Computed properties of Pb3Si (R3m)

Pb3Si was modelled from Ge3Si (R3m; itself made from Ge by substitution) by replacing Ge by Pb.

How was it computed?
PBE: plane-wave DFT (Quantum ESPRESSO), gave the structure
TPSS: meta-GGA DFT (VASP), relaxed for itself
optB86b-vdW: plane-wave DFT (VASP), relaxed for itself

Computing times, on virtual CPUs of a shared server
Method | k-points | One run
PBE (Quantum ESPRESSO) | 10×10×10 | 2.2 min on 8 CPUs
optB86b-vdW (VASP) | 10×10×10 | not given
TPSS (VASP) | 10×10×10 | not given
One run is the wall time to compute the 4-atom cell from scratch, at fixed geometry with those k-points, plus any analysis of its bands, orbitals and charges, which differs between methods.

A machine-learned potential finds that this structure, once disturbed, distorts and gains at least 133 meV per atom. The density of states is a broadened average over interpolated bands, and can be 20% or more from the value at the Fermi level itself. The Fermi velocity is from interpolated bands, which at times puts it 10 to 20% too low.

Where are the atoms?
data_Pb3Si
_symmetry_space_group_name_H-M 'R3m'
_symmetry_Int_Tables_number 160
_cell_length_a 4.667
_cell_length_b 4.667
_cell_length_c 23.727
_cell_angle_alpha 90
_cell_angle_beta 90
_cell_angle_gamma 120
loop_
_atom_site_label
_atom_site_fract_x
_atom_site_fract_y
_atom_site_fract_z
Si1 0 0 0.5
Pb1 0 0 0.0032
Pb2 0 0 0.6138
Pb3 0 0 0.133

What is known of its stability?
In PBE it is unstable against its elements.

What does the calculation predict?
Method | Formation energy (eV/atom) | Volume per atom (Å³) | Density of states at E_F (states/eV per atom) | Mean Fermi velocity (10⁵ m/s)
PBE | 0.395 | 37.29 | 0.30 | 5.5
TPSS | 0.500 | 36.70 | 0.27 | 6.0
optB86b-vdW | 0.450 | 36.05 | 0.28 | 6.0

It has no band gap in PBE, and the states at the Fermi level are mainly Pb p. The machine-learned potential SevenNet-l3i5 has no result, as it relaxes the crystal to another structure.